Relaxed structures: SnGe3O8

One point defect at a time was put into SnGe3O8: Ge vacancy (site 1 of 2); Ge vacancy (site 2 of 2). The perfect cell has 36 atoms. Its lattice was held, and the atoms relaxed.

A neutral Ge vacancy (site 2 of 2) in SnGe3O8 (Immm), 36-atom cell, spin-polarized, relaxed in PBEsol (GPAW):
35
Lattice="-6.3535 0 0 0 0 -6.4417 -3.1767 -8.9238 -3.2208" pbc="T T T"
O -3.177 -6.036 -8.456
O -6.353 -5.955 -7.656
O -6.353 -8.895 -7.636
O -8.266 -7.531 -6.442
O -4.441 -7.531 -6.442
Ge -6.353 -7.439 -6.442
Sn -3.177 -5.926 -6.442
Ge -6.353 -4.453 -6.442
O -4.444 -4.355 -6.442
O -1.91 -4.355 -6.442
Ge -3.177 -2.958 -6.442
O -4.467 -1.559 -6.442
O -1.887 -1.559 -6.442
Ge -6.353 -1.503 -6.442
Sn -3.177 -0.004 -6.442
O -6.353 -8.895 -5.247
O -6.353 -5.955 -5.227
O -6.353 -2.981 -5.245
O -6.353 -0.02 -5.216
O -3.177 -2.79 -4.538
O -3.177 -6.036 -4.428
O -7.621 -7.365 -3.221
O -5.086 -7.365 -3.221
Ge -3.177 -7.425 -3.221
Ge -6.353 -5.978 -3.221
O -7.605 -4.625 -3.221
O -5.102 -4.625 -3.221
Sn -6.353 -3.014 -3.221
Ge -3.177 -1.473 -3.221
O -5.095 -1.408 -3.221
O -1.259 -1.408 -3.221
Ge -6.353 -0.011 -3.221
O -3.177 -2.79 -1.904
O -6.353 -2.981 -1.196
O -6.353 -0.02 -1.226
